Relaxed structures from a DFT study of interstitial As in GeO2 (P3121)

They can include metastable forms and reference structures, such as a clean host or a free molecule. Learned potentials proposed many of the starting structures, and made any amorphous part.

A periodic cell (AsGe24O48, charge +5), relaxed in r2SCAN:
73
Lattice="-4.9875 -8.6387 0 -9.9751 0 0 0 0 -11.3487" pbc="T T T"
Ge -13.63 -6.36 -11.256
Ge -8.627 -6.272 -11.307
Ge -5.924 -1.938 -11.305
Ge -10.857 -1.94 -11.19
O -6.739 -0.429 -10.989
O -4.333 -4.772 -10.918
O -9.297 -4.726 -10.846
O -1.607 -0.383 -10.767
O -6.27 -3.03 -9.997
O -13.758 -7.417 -9.872
O -8.777 -7.395 -9.949
O -11.294 -3.039 -9.908
Ge -5.308 -4.426 -9.49
Ge -7.724 -0.146 -9.508
Ge -2.776 -0.097 -9.475
Ge -10.303 -4.426 -9.423
O -6.343 -5.791 -9.052
O -8.79 -1.479 -9.086
O -11.347 -5.781 -9.023
O -3.892 -1.369 -9.015
O -11.664 -8.469 -8.117
O -4.366 -4.057 -8.032
O -9.335 -4.049 -7.995
O -6.733 -8.38 -7.933
Ge -11.071 -6.874 -7.668
Ge -8.698 -2.456 -7.611
Ge -3.797 -2.451 -7.612
Ge -6.18 -6.644 -7.538
O -9.38 -6.975 -7.161
O -2.109 -2.498 -7.073
O -4.532 -7.003 -7.038
O -7.081 -2.766 -7.003
Ge -1.286 -1.048 -6.567
O -9.583 -1.489 -6.391
O -11.858 -6.213 -6.207
O -6.983 -5.86 -6.198
O -4.551 -1.777 -6.16
Ge -8.686 -6.084 -5.821
Ge -13.512 -6.462 -5.728
Ge -6.236 -1.927 -5.723
O -9.379 -4.515 -5.326
O -6.913 -0.366 -5.279
O -1.699 -0.011 -5.234
O -3.843 -4.759 -4.979
O -8.862 -6.993 -4.295
O -13.753 -7.27 -4.18
O -6.446 -2.865 -4.21
O -11.573 -3.16 -4.127
Ge -7.807 -8.344 -3.918
Ge -10.095 -4.219 -3.79
Ge -7.806 -0.059 -3.8
As -2.803 -4.312 -3.743
O -3.738 -1.137 -3.371
O -11.481 -5.443 -3.171
O -8.822 -1.391 -3.24
O -6.089 -5.453 -3.026
Ge -5.84 -3.759 -2.896
O -3.923 -3.622 -2.557
O -11.659 -8.358 -2.475
O -6.872 -8.17 -2.416
O -9.073 -4.001 -2.399
Ge -6.093 -6.736 -1.76
Ge -8.519 -2.403 -1.847
Ge -3.231 -1.807 -1.84
Ge -11.16 -6.871 -1.737
O -6.689 -2.767 -1.518
O -9.452 -6.915 -1.424
O -1.664 -2.41 -1.406
O -4.431 -7.083 -1.335
O -11.991 -6.014 -0.486
O -4.28 -1.605 -0.473
O -6.959 -5.993 -0.431
O -9.157 -1.811 -0.345

A periodic cell (AsGe24O48, charge +4, atomic moments summing to 0.9 μB), relaxed in r2SCAN:
73
Lattice="-4.9875 -8.6387 0 -9.9751 0 0 0 0 -11.3487" pbc="T T T"
Ge -3.645 -6.164 -11.328
Ge -6.268 -1.858 -11.299
O -4.3 -4.575 -10.979
O -9.357 -4.634 -10.91
O -6.908 -0.271 -10.926
O -1.664 -0.015 -10.869
O -11.405 -3.167 -10.136
O -8.78 -7.151 -9.875
O -6.321 -2.895 -9.876
O -13.67 -7.088 -9.846
Ge -5.251 -4.245 -9.505
Ge -12.697 -8.485 -9.399
Ge -7.694 -8.46 -9.414
O -3.666 -1.25 -9.053
O -6.198 -5.628 -8.988
O -8.73 -1.197 -8.93
O -11.325 -5.517 -8.671
Ge -10.871 -3.848 -8.555
O -4.097 -3.9 -8.198
O -11.532 -8.263 -8.095
O -6.613 -8.236 -8.057
O -9.221 -3.776 -8.017
Ge -3.61 -2.313 -7.66
Ge -5.916 -6.676 -7.591
Ge -8.401 -2.265 -7.575
Ge -10.943 -6.75 -7.434
O -1.793 -2.69 -7.308
O -4.239 -6.96 -7.132
O -6.75 -2.601 -7.099
O -9.252 -6.997 -7.027
O -6.718 -6.031 -6.145
O -9.281 -1.654 -6.149
O -4.272 -1.723 -6.149
O -11.746 -6.094 -5.997
Ge -13.468 -6.302 -5.672
Ge -8.373 -6.322 -5.651
Ge -10.925 -2.023 -5.732
Ge -5.971 -1.958 -5.646
O -4.156 -4.725 -5.239
O -1.686 -0.522 -5.198
O -9.033 -4.769 -5.115
O -6.624 -0.403 -5.142
O -11.281 -3.189 -4.47
O -13.763 -7.354 -4.279
O -6.234 -3.046 -4.274
O -8.586 -7.352 -4.209
Ge -10.271 -4.523 -3.909
Ge -5.257 -4.465 -3.904
Ge -2.747 -0.181 -3.849
Ge -7.729 -0.04 -3.819
O -6.272 -5.836 -3.407
O -11.298 -5.808 -3.32
O -3.867 -1.413 -3.338
O -8.856 -1.343 -3.341
O -4.358 -4.109 -2.395
O -9.479 -3.988 -2.355
O -11.821 -8.375 -2.309
O -6.645 -8.443 -2.285
Ge -8.624 -2.455 -2.027
Ge -11.103 -6.836 -1.903
Ge -6.083 -6.66 -1.883
Ge -3.947 -2.483 -1.931
O -2.214 -2.495 -1.366
O -4.476 -7.055 -1.28
O -9.454 -7.023 -1.344
O -7.086 -2.716 -1.287
Ge -1.37 -1.001 -0.882
O -9.829 -1.992 -0.679
O -11.92 -5.853 -0.573
O -6.997 -5.91 -0.591
O -4.64 -1.623 -0.582
As -10.76 -3.868 -0.261
Ge -8.627 -6.223 -0.004

A periodic cell (AsGe54O108, charge +4, atomic moments summing to 0.9 μB), relaxed in r2SCAN:
163
Lattice="7.4813 -4.3193 -11.3487 0 8.6387 -11.3487 7.4813 4.3193 11.3487" pbc="T T T"
O 5.716 4.853 -19.344
O 8.14 2.645 -17.497
Ge 6.472 2.382 -17.028
O 5.783 3.942 -16.565
O 6.23 1.358 -15.608
O 8.717 5.614 -15.624
Ge 7.266 0.02 -15.153
Ge 4.763 4.254 -15.171
Ge 9.715 4.249 -15.142
O 8.665 2.929 -14.658
O 6.158 7.191 -14.697
O 11.158 7.253 -14.678
O 8.221 0.323 -13.703
O 5.693 4.63 -13.718
O 10.642 4.647 -13.665
Ge 11.342 6.189 -13.286
Ge 8.859 1.901 -13.232
Ge 6.346 6.201 -13.236
O 8.039 6.005 -12.744
O 3.057 6.055 -12.747
O 5.455 1.573 -12.588
O 8.014 2.644 -11.868
O 5.56 6.952 -11.851
O 10.53 7.13 -11.922
Ge 8.812 6.772 -11.366
Ge 8.831 -1.911 -11.311
Ge 6.373 2.43 -11.301
Ge 11.331 2.438 -11.343
Ge 3.878 6.757 -11.345
O 8.104 -0.357 -10.917
O 5.699 4.001 -10.904
O 10.707 4.029 -10.891
O 3.263 8.338 -10.873
O 13.105 8.305 -10.912
O 8.214 8.362 -10.922
O 8.697 -2.941 -9.893
O 6.21 1.429 -9.866
O 11.103 1.438 -9.9
O 3.703 5.716 -9.93
O 8.793 5.792 -9.915
O 13.651 5.793 -9.885
Ge 9.746 4.378 -9.455
Ge 7.212 8.686 -9.49
Ge 7.255 0.087 -9.431
Ge 4.753 4.389 -9.45
Ge 2.295 8.696 -9.434
O 3.739 3.037 -8.955
O 1.257 7.361 -8.952
O 6.222 -1.25 -8.933
O 8.66 3.098 -8.94
O 6.262 7.323 -8.95
O 11.037 7.467 -8.658
Ge 11.534 9.12 -8.49
O 8.361 9.064 -8.181
O 3.313 0.425 -8.065
O 8.32 0.421 -8.072
O 5.814 4.707 -8.075
O 10.805 4.689 -8.07
O 0.799 4.742 -8.045
O 3.331 9.044 -8.047
Ge 3.965 1.99 -7.552
Ge 8.9 2.006 -7.57
Ge 1.484 6.294 -7.565
Ge 6.527 -2.27 -7.539
Ge 6.443 6.258 -7.543
Ge 11.394 6.206 -7.44
O 8.173 -2.605 -7.08
O 5.626 1.7 -7.057
O 10.585 1.765 -7.106
O 3.152 6.039 -7.084
O 13.099 6.021 -7.07
O 8.116 6.004 -7.022
O 5.622 -1.612 -6.152
O 10.67 -1.687 -6.106
O 3.118 2.614 -6.134
O 8.112 2.637 -6.115
O 13.1 2.635 -6.118
O 5.633 6.95 -6.136
O 10.607 6.844 -5.995
Ge 3.985 -1.955 -5.673
Ge 1.434 2.38 -5.691
Ge 11.422 2.374 -5.691
Ge 3.956 6.704 -5.657
Ge 8.993 -1.953 -5.646
Ge 6.428 2.385 -5.644
Ge 8.9 6.685 -5.6
O 3.18 -0.464 -5.281
O 8.285 -0.409 -5.182
O 0.778 3.935 -5.191
O 5.794 3.944 -5.143
O 10.824 3.926 -5.075
O 3.325 8.267 -5.14
O 8.277 8.256 -5.139
O 11.146 9.838 -4.408
O 1.191 1.298 -4.304
O 6.221 1.293 -4.261
O 11.198 1.285 -4.308
O 3.718 5.642 -4.266
O 6.248 9.961 -4.253
O 8.749 5.66 -4.144
Ge 12.201 -0.089 -3.882
Ge 2.215 -0.055 -3.835
Ge 7.19 -0.11 -3.839
Ge 9.674 4.232 -3.805
Ge 4.731 4.293 -3.775
Ge 7.247 8.6 -3.742
O 3.674 2.958 -3.327
O 8.589 2.972 -3.294
O 13.609 3.059 -3.279
O 11.21 7.215 -3.324
O 6.189 7.277 -3.282
O 8.665 11.569 -3.338
O 3.225 0.324 -2.439
O 8.158 0.272 -2.383
O 13.052 0.365 -2.345
O 5.719 4.644 -2.347
O 8.243 8.982 -2.329
O 10.773 4.593 -2.246
Ge 13.872 1.915 -1.999
Ge 3.811 1.904 -1.922
Ge 8.534 1.895 -1.897
Ge 6.326 6.221 -1.868
Ge 8.865 10.571 -1.891
Ge 11.354 6.375 -1.808
O 10.272 1.877 -1.354
O 3.045 6.016 -1.379
O 5.507 10.323 -1.377
O 0.447 1.605 -1.285
O 5.459 1.662 -1.345
O 8.002 6.001 -1.347
Ge 11.138 3.366 -0.905
O 12.651 2.376 -0.668
O 2.977 2.643 -0.55
O 7.861 2.703 -0.511
O 5.524 6.971 -0.484
O 10.432 7.077 -0.512
O 8.009 11.351 -0.541
As 11.715 0.452 -0.22
Ge 6.197 2.451 0.049
Ge 8.755 6.841 0.004
Ge 6.38 11.02 -0.014
O 5.62 4.035 0.507
O 10.833 4.28 0.507
O 8.13 8.409 0.473
O 11.073 1.156 1.249
O 8.648 5.81 1.445
O 6.168 1.406 1.474
Ge 4.666 4.43 1.944
Ge 9.74 4.526 1.904
Ge 7.204 8.753 1.948
O 8.807 3.074 2.271
O 3.693 3.046 2.428
O 6.171 7.414 2.421
O 5.742 4.765 3.301
Ge 8.839 2.026 3.669
Ge 3.972 1.965 3.794
Ge 6.417 6.316 3.781
O 10.648 1.638 4.065
O 8.093 6.032 4.243
O 5.664 1.737 4.258
O 8.168 2.611 5.168
Ge 6.482 2.355 5.69
O 5.902 3.943 6.21

A periodic cell (AsGe24O48, charge +2, atomic moments summing to 0.8 μB), relaxed in r2SCAN:
73
Lattice="-4.9875 -8.6387 0 -9.9751 0 0 0 0 -11.3487" pbc="T T T"
Ge -8.639 -6.314 -11.285
Ge -6.164 -1.912 -11.292
Ge -3.669 -6.283 -11.243
O -6.61 -8.632 -10.875
O -4.243 -4.668 -10.851
O -7.001 -0.419 -10.905
O -9.417 -4.779 -10.771
O -11.304 -3.235 -10.214
O -8.771 -7.309 -9.854
O -6.304 -2.965 -9.894
O -13.827 -7.309 -9.828
Ge -7.639 -8.618 -9.441
Ge -5.234 -4.285 -9.423
Ge -7.817 -0.033 -9.378
Ge -10.331 -4.381 -9.233
O -6.245 -5.655 -8.982
O -3.619 -1.386 -9.038
O -8.854 -1.368 -8.9
O -11.35 -5.723 -8.806
O -11.688 -8.39 -8.043
O -6.658 -8.283 -8.016
O -9.203 -3.975 -7.981
O -4.211 -3.93 -8.034
Ge -6.015 -6.703 -7.578
Ge -3.548 -2.367 -7.569
Ge -11.089 -6.844 -7.453
Ge -8.582 -2.391 -7.49
O -9.386 -7.064 -7.069
O -4.351 -6.917 -7.05
O -6.902 -2.656 -7.048
O -1.881 -2.64 -7.045
O -6.859 -6.006 -6.187
O -4.387 -1.637 -6.192
O -9.383 -1.726 -6.066
O -11.849 -6.136 -6.028
Ge -8.537 -6.247 -5.76
Ge -6.059 -1.893 -5.701
Ge -13.556 -6.249 -5.612
Ge -11.063 -1.974 -5.607
O -9.287 -4.712 -5.337
O -4.117 -4.631 -5.157
O -6.753 -0.346 -5.217
O -1.683 -0.391 -5.088
O -13.804 -7.304 -4.207
O -8.697 -7.167 -4.248
O -11.23 -3.033 -4.194
O -6.198 -2.888 -4.238
Ge -10.22 -4.447 -3.878
Ge -7.767 -8.571 -3.808
Ge -5.116 -4.197 -3.779
Ge -7.756 -0.01 -3.81
O -6.197 -5.517 -3.322
O -3.88 -1.178 -3.264
O -11.287 -5.679 -3.219
O -8.813 -1.32 -3.231
O -9.032 -4.135 -2.575
O -11.741 -8.357 -2.382
O -6.793 -8.1 -2.321
O -4.126 -3.836 -2.343
Ge -8.413 -2.572 -2.069
Ge -11.119 -6.807 -1.867
Ge -6.167 -6.446 -1.861
Ge -3.727 -2.2 -1.842
O -6.813 -2.699 -1.403
O -9.456 -7.012 -1.333
O -2.003 -2.13 -1.318
O -4.598 -6.988 -1.246
Ge -0.86 -0.679 -0.959
O -9.583 -2.28 -0.663
O -11.983 -6.135 -0.463
O -7.073 -5.763 -0.527
As -10.877 -3.669 -0.541
O -4.51 -1.548 -0.42

A periodic cell (AsGe24O48, charge +5), relaxed in HSE06:
73
Lattice="-4.9875 -8.6387 0 -9.9751 0 0 0 0 -11.3487" pbc="T T T"
As -10.592 -7.135 -11.008
O -4.066 -4.851 -10.723
O -8.739 -4.677 -10.724
O -1.619 -0.549 -10.715
O -6.285 -0.135 -10.614
Ge -7.633 -5.973 -10.528
O -8.628 -7.432 -10.152
O -11.2 -3.285 -10.225
O -6.18 -3.024 -10.114
O -13.796 -7.512 -10.024
O -10.745 -6.125 -9.622
Ge -10.079 -4.424 -9.618
Ge -5.174 -4.317 -9.511
Ge -2.763 -0.251 -9.479
Ge -7.833 -0.088 -9.328
O -6.476 -5.638 -9.097
O -8.68 -1.553 -9.067
O -3.902 -1.44 -8.997
O -6.952 -8.235 -8.078
O -11.726 -8.429 -8.049
O -9.483 -4.051 -8.037
O -4.453 -3.965 -7.993
Ge -8.817 -2.498 -7.564
Ge -6.377 -6.722 -7.521
Ge -3.811 -2.403 -7.522
O -4.715 -6.753 -7.107
O -7.208 -2.768 -6.968
O -2.174 -2.549 -7.01
Ge -11.381 -7.574 -6.61
O -9.698 -7.215 -6.551
O -9.662 -1.578 -6.359
O -4.73 -1.62 -6.272
O -12.203 -6.127 -6.184
O -7.227 -5.996 -6.206
Ge -3.908 -6.09 -5.695
Ge -6.313 -2.007 -5.713
Ge -1.294 -1.79 -5.717
Ge -8.81 -6.131 -5.53
O -6.923 -0.262 -5.405
O -9.307 -4.537 -5.164
O -4.42 -4.527 -5.178
O -1.936 -0.22 -5.214
O -13.971 -7.212 -4.344
O -11.284 -2.76 -4.262
O -6.372 -2.807 -4.189
Ge -12.85 -8.421 -3.852
O -8.885 -7.12 -3.898
Ge -7.696 -8.57 -3.695
Ge -5.322 -4.132 -3.724
Ge -10.184 -3.986 -3.74
O -8.739 -1.131 -3.289
O -6.295 -5.494 -3.233
O -11.048 -5.415 -3.191
O -3.787 -1.177 -3.211
O -11.463 -8.159 -2.845
Ge -10.333 -6.88 -2.683
O -6.699 -8.128 -2.365
O -4.286 -3.792 -2.369
O -9.059 -3.703 -2.448
Ge -5.944 -6.623 -1.97
Ge -3.493 -2.321 -1.924
Ge -8.488 -2.164 -1.9
O -4.287 -6.913 -1.534
O -1.83 -2.547 -1.512
O -6.814 -2.15 -1.414
O -9.578 -7.124 -1.068
O -11.91 -6.471 -0.529
O -9.343 -1.629 -0.487
O -4.22 -1.639 -0.459
O -6.493 -6.006 -0.421
Ge -10.983 -2.016 -0.071
Ge -13.601 -6.402 -0.022
Ge -5.857 -1.882 -0.028

A periodic cell (AsGe24O48, charge +4, net moment 1 μB), relaxed in HSE06:
73
Lattice="-4.9875 -8.6387 0 -9.9751 0 0 0 0 -11.3487" pbc="T T T"
As -10.553 -7.081 -11.034
O -1.595 -0.472 -10.763
O -3.942 -4.908 -10.72
O -6.721 -0.52 -10.721
O -8.626 -4.5 -10.597
Ge -7.542 -5.823 -10.457
O -11.183 -3.192 -10.207
O -6.13 -3.182 -10.085
O -13.838 -7.548 -9.98
O -8.441 -7.275 -10.032
O -10.754 -5.96 -9.716
Ge -10.055 -4.327 -9.595
Ge -5.025 -4.367 -9.498
Ge -2.667 -0.143 -9.466
Ge -7.898 -0.237 -9.411
O -6.335 -5.644 -9.044
O -8.886 -1.568 -8.96
O -3.826 -1.34 -9.019
O -11.762 -8.454 -8.143
O -6.808 -8.275 -8.026
O -9.574 -4.04 -7.952
O -4.287 -3.937 -8.009
Ge -3.739 -2.334 -7.575
Ge -6.325 -6.721 -7.486
Ge -8.879 -2.508 -7.473
O -4.68 -6.749 -7.029
O -7.226 -2.773 -6.989
O -2.118 -2.449 -7.011
Ge -11.388 -7.624 -6.704
O -9.698 -7.26 -6.618
O -4.714 -1.622 -6.324
O -12.152 -6.165 -6.201
O -7.265 -5.976 -6.241
O -9.626 -1.593 -6.196
Ge -6.287 -2.029 -5.758
Ge -1.304 -1.724 -5.664
Ge -8.856 -6.148 -5.583
Ge -3.831 -6.105 -5.646
O -6.894 -0.29 -5.441
O -9.381 -4.557 -5.217
O -4.351 -4.541 -5.148
O -1.934 -0.16 -5.149
O -13.884 -7.235 -4.303
O -11.376 -2.759 -4.261
O -6.336 -2.828 -4.234
Ge -12.775 -8.471 -3.852
O -8.916 -7.085 -3.94
Ge -10.291 -4.02 -3.808
Ge -7.748 -8.513 -3.652
Ge -5.292 -4.139 -3.721
O -11.171 -5.453 -3.307
O -6.262 -5.511 -3.256
O -8.665 -1.189 -3.306
O -3.82 -1.147 -3.201
O -11.382 -8.204 -2.849
Ge -10.359 -6.825 -2.68
O -9.192 -3.762 -2.495
O -4.26 -3.788 -2.376
O -6.789 -8.065 -2.297
Ge -5.974 -6.583 -1.924
Ge -8.504 -2.274 -1.938
Ge -3.575 -2.276 -1.882
O -4.336 -6.968 -1.505
O -1.905 -2.484 -1.486
O -6.863 -2.531 -1.446
O -9.511 -6.82 -1.127
O -11.931 -6.567 -0.593
O -9.348 -1.654 -0.548
O -4.397 -1.633 -0.471
O -6.468 -5.84 -0.419
Ge -10.993 -1.964 -0.087
Ge -13.591 -6.498 -0.003
Ge -6.024 -2.019 -0.024

A periodic cell (AsGe24O48, charge +3), relaxed in HSE06:
73
Lattice="-4.9875 -8.6387 0 -9.9751 0 0 0 0 -11.3487" pbc="T T T"
Ge -3.659 -6.294 -11.305
Ge -6.245 -1.91 -11.33
O -4.245 -4.707 -10.924
O -6.889 -0.372 -10.876
O -1.636 -0.06 -10.917
O -9.399 -4.77 -10.811
O -11.307 -3.209 -9.985
O -8.735 -7.252 -9.93
O -13.718 -7.246 -9.868
O -6.238 -2.958 -9.944
Ge -7.629 -8.513 -9.488
Ge -5.208 -4.285 -9.52
Ge -12.708 -8.582 -9.407
O -3.569 -1.282 -9.061
O -6.177 -5.608 -8.974
O -8.716 -1.261 -8.884
O -11.359 -5.505 -8.543
Ge -10.867 -3.871 -8.422
O -4.109 -3.878 -8.211
O -11.586 -8.26 -8.118
O -6.621 -8.207 -8.117
O -9.236 -3.791 -7.903
Ge -3.593 -2.324 -7.692
Ge -5.979 -6.667 -7.605
Ge -8.444 -2.284 -7.517
Ge -11.028 -6.795 -7.394
O -1.815 -2.726 -7.227
O -4.342 -6.917 -7.084
O -6.806 -2.582 -7.074
O -9.359 -7.03 -6.982
O -6.833 -6.031 -6.221
O -4.296 -1.746 -6.225
O -9.35 -1.634 -6.157
O -11.839 -6.216 -5.966
Ge -8.457 -6.286 -5.693
Ge -10.945 -2.026 -5.67
Ge -5.959 -1.954 -5.685
Ge -13.541 -6.331 -5.642
O -9.167 -4.79 -5.171
O -4.151 -4.763 -5.18
O -1.734 -0.55 -5.182
O -6.595 -0.418 -5.185
O -11.241 -3.169 -4.417
O -13.762 -7.418 -4.298
O -6.177 -3.03 -4.335
O -8.515 -7.259 -4.227
Ge -5.192 -4.375 -3.858
Ge -7.684 -0.055 -3.875
Ge -2.756 -0.098 -3.862
Ge -10.215 -4.466 -3.833
O -6.195 -5.717 -3.354
O -8.725 -1.385 -3.432
O -3.938 -1.24 -3.362
O -11.252 -5.712 -3.227
O -11.775 -8.345 -2.41
O -9.288 -3.953 -2.433
O -4.299 -3.925 -2.421
O -6.648 -8.331 -2.339
Ge -8.613 -2.394 -2.041
Ge -3.891 -2.311 -1.975
Ge -11.123 -6.835 -1.905
Ge -6.11 -6.587 -1.881
O -2.206 -2.281 -1.509
O -9.493 -7.016 -1.341
O -4.553 -7.036 -1.271
O -7.095 -2.681 -1.298
Ge -1.276 -0.925 -0.989
O -9.707 -1.714 -0.804
O -7.063 -5.927 -0.606
O -4.652 -1.614 -0.599
O -11.975 -6.085 -0.526
As -10.804 -4.002 -0.118
Ge -8.657 -6.278 -0.005

A periodic cell (AsGe24O48, charge +2, net moment 1 μB), relaxed in HSE06:
73
Lattice="-4.9875 -8.6387 0 -9.9751 0 0 0 0 -11.3487" pbc="T T T"
Ge -13.575 -6.431 -11.344
O -4.192 -4.87 -10.837
O -9.219 -4.713 -10.77
O -6.557 -0.413 -10.8
O -1.767 -0.394 -10.771
O -11.494 -3.095 -10.17
O -8.813 -7.289 -9.984
O -13.692 -7.485 -9.942
O -6.099 -3.024 -9.888
Ge -10.469 -4.378 -9.628
Ge -12.501 -8.627 -9.421
Ge -7.788 -8.566 -9.445
Ge -5.002 -4.384 -9.416
O -11.362 -5.662 -8.937
O -8.318 -1.487 -8.864
O -3.792 -1.234 -8.874
O -6.216 -5.459 -8.78
Ge -7.635 -3.184 -8.505
O -9.634 -3.493 -8.252
O -6.79 -8.112 -8.075
O -3.973 -3.895 -8.119
As -10.191 -1.707 -8.088
O -11.567 -8.231 -8.028
Ge -11.063 -6.65 -7.513
Ge -6.116 -6.629 -7.467
Ge -3.634 -2.302 -7.514
O -9.386 -6.685 -7.091
O -6.734 -2.908 -7.056
O -4.466 -6.945 -7.038
O -1.943 -2.405 -6.984
O -9.643 -1.574 -6.418
O -11.938 -6.051 -6.146
O -6.943 -6.003 -6.08
O -4.463 -1.742 -6.113
Ge -6.128 -2.058 -5.654
Ge -13.582 -6.314 -5.643
Ge -8.604 -6.196 -5.604
Ge -1.137 -1.848 -5.463
O -4.263 -4.779 -5.166
O -6.852 -0.547 -5.225
O -9.214 -4.66 -5.084
O -1.766 -0.324 -5
O -13.723 -7.386 -4.284
O -8.859 -7.31 -4.295
O -6.282 -3.08 -4.26
O -11.249 -3.014 -4.226
Ge -5.255 -4.399 -3.786
Ge -7.725 -0.071 -3.791
Ge -7.842 -8.574 -3.682
Ge -10.217 -4.326 -3.703
O -3.879 -1.276 -3.269
O -6.26 -5.701 -3.236
O -11.273 -5.62 -3.237
O -8.77 -1.344 -3.22
O -11.679 -8.291 -2.448
O -4.245 -3.962 -2.432
O -6.882 -8.216 -2.279
O -9.261 -3.921 -2.308
Ge -3.641 -2.412 -1.976
Ge -11.099 -6.741 -1.919
Ge -6.139 -6.712 -1.829
Ge -8.644 -2.375 -1.819
O -1.966 -2.519 -1.533
O -9.446 -6.904 -1.404
O -4.504 -7.047 -1.336
O -7.009 -2.641 -1.265
O -11.934 -6.168 -0.489
O -6.961 -6.004 -0.454
O -4.396 -1.856 -0.494
O -9.509 -1.737 -0.436
Ge -1.234 -1.902 -0.096
Ge -8.622 -6.252 -0.025
Ge -6.04 -1.96 -0.017

A periodic cell (AsGe24O48, charge +1), relaxed in HSE06:
73
Lattice="-4.9875 -8.6387 0 -9.9751 0 0 0 0 -11.3487" pbc="T T T"
Ge -8.568 -6.468 -11.335
Ge -11.064 -2.033 -11.278
O -9.147 -4.898 -10.855
O -4.292 -4.699 -10.833
O -6.834 -0.399 -10.76
O -1.559 -0.474 -10.703
O -6.633 -3.164 -10.357
O -8.712 -7.564 -9.973
O -13.774 -7.246 -9.955
O -11.122 -3.136 -9.866
Ge -5.566 -4.365 -9.701
Ge -12.827 -8.584 -9.405
Ge -9.968 -4.435 -9.43
Ge -2.558 -0.056 -9.345
O -6.422 -5.718 -9.055
O -11.087 -5.641 -8.876
O -8.921 -1.174 -8.835
O -3.277 -1.561 -8.735
O -4.877 -3.549 -8.306
As -5.193 -1.798 -8.181
O -8.967 -3.904 -8.122
O -11.84 -8.162 -8.019
O -6.662 -8.172 -7.961
Ge -2.388 -3.168 -8.035
Ge -6.113 -6.58 -7.565
Ge -11.086 -6.694 -7.488
Ge -8.823 -2.27 -7.474
O -10.944 -2.251 -7.204
O -4.44 -6.651 -7.117
O -7.028 -2.36 -7.115
O -9.453 -7.022 -6.998
O -4.711 -1.679 -6.471
O -6.969 -5.949 -6.193
O -11.927 -5.968 -6.149
O -9.046 -1.668 -5.805
Ge -8.585 -6.3 -5.661
Ge -3.612 -6.165 -5.66
Ge -6.238 -1.889 -5.592
Ge -10.765 -1.796 -5.491
O -9.286 -4.778 -5.211
O -4.182 -4.633 -5.087
O -1.683 -0.379 -5.097
O -6.665 -0.347 -4.947
O -13.807 -7.297 -4.362
O -8.692 -7.334 -4.268
O -6.343 -3.07 -4.34
O -11.236 -3.021 -4.347
Ge -10.237 -4.353 -3.821
Ge -5.251 -4.292 -3.756
Ge -12.807 -8.558 -3.714
Ge -2.707 -0.005 -3.729
O -6.241 -5.63 -3.251
O -11.249 -5.626 -3.232
O -3.734 -1.31 -3.218
O -8.963 -1.138 -3.199
O -9.204 -3.898 -2.495
O -6.716 -8.249 -2.347
O -11.875 -8.148 -2.302
O -4.33 -3.852 -2.345
Ge -8.675 -2.339 -1.973
Ge -6.073 -6.703 -1.893
Ge -11.123 -6.66 -1.835
Ge -3.675 -2.339 -1.81
O -6.976 -2.359 -1.636
O -4.427 -6.9 -1.386
O -9.492 -7.028 -1.348
O -2.053 -2.634 -1.236
O -6.938 -6.136 -0.487
O -11.941 -5.951 -0.462
O -9.426 -1.913 -0.456
O -4.563 -1.69 -0.447
Ge -6.271 -1.875 -0.132
Ge -3.619 -6.221 -0.001

A periodic cell (AsGe24O48, net moment 1 μB), relaxed in HSE06:
73
Lattice="-4.9875 -8.6387 0 -9.9751 0 0 0 0 -11.3487" pbc="T T T"
Ge -3.692 -6.317 -11.328
O -9.153 -4.572 -10.977
O -1.795 -0.211 -10.98
O -4.397 -4.776 -10.891
O -6.57 -0.304 -10.749
O -6.37 -2.987 -10.058
O -13.775 -7.436 -9.991
O -8.699 -7.156 -9.989
O -11.016 -2.652 -10.024
Ge -10.15 -4.131 -9.599
Ge -7.715 -8.516 -9.545
Ge -5.353 -4.27 -9.522
Ge -12.554 -8.568 -9.355
O -8.635 -1.309 -9.069
O -3.772 -1.171 -9.03
O -6.316 -5.587 -8.949
As -12.108 -5.209 -8.936
O -11.423 -6.881 -8.829
O -6.706 -8.2 -8.156
O -9.135 -3.871 -8.197
O -4.421 -3.72 -8.152
Ge -8.571 -2.323 -7.655
O -6.803 -0.28 -7.709
Ge -6.135 -6.662 -7.597
Ge -3.707 -2.223 -7.644
Ge -11.109 -7.432 -7.131
O -4.478 -6.842 -7.088
O -2.09 -2.576 -7.111
O -9.424 -7.214 -6.868
O -7.09 -2.796 -6.858
O -9.535 -1.619 -6.369
O -4.547 -1.603 -6.261
O -6.988 -6.044 -6.213
O -11.945 -6.293 -6.106
Ge -1.159 -1.915 -5.788
Ge -3.66 -6.284 -5.657
Ge -6.157 -1.931 -5.689
Ge -8.592 -6.306 -5.619
O -9.309 -4.783 -5.22
O -4.154 -4.701 -5.169
O -1.808 -0.399 -5.228
O -6.627 -0.325 -5.137
O -11.224 -2.973 -4.4
O -13.828 -7.369 -4.311
O -6.144 -2.935 -4.262
O -8.67 -7.263 -4.171
Ge -12.693 -8.584 -3.803
Ge -10.233 -4.278 -3.828
Ge -5.157 -4.274 -3.797
Ge -2.708 -0.011 -3.787
O -8.632 -1.356 -3.447
O -6.178 -5.601 -3.335
O -3.748 -1.289 -3.258
O -11.288 -5.524 -3.226
O -6.64 -8.24 -2.469
O -9.201 -3.854 -2.487
O -11.757 -8.143 -2.411
O -4.172 -3.902 -2.413
Ge -6.087 -6.673 -1.963
Ge -8.577 -2.311 -1.992
Ge -11.145 -6.608 -1.868
Ge -3.601 -2.352 -1.882
O -9.507 -6.863 -1.366
O -4.47 -6.944 -1.4
O -6.953 -2.476 -1.416
O -1.951 -2.536 -1.382
O -9.445 -1.47 -0.746
O -6.965 -5.973 -0.636
O -12.021 -6.008 -0.484
O -4.461 -1.727 -0.508
Ge -8.589 -6.156 -0.065
Ge -1.065 -1.712 -0.12
Ge -6.123 -1.86 -0.015
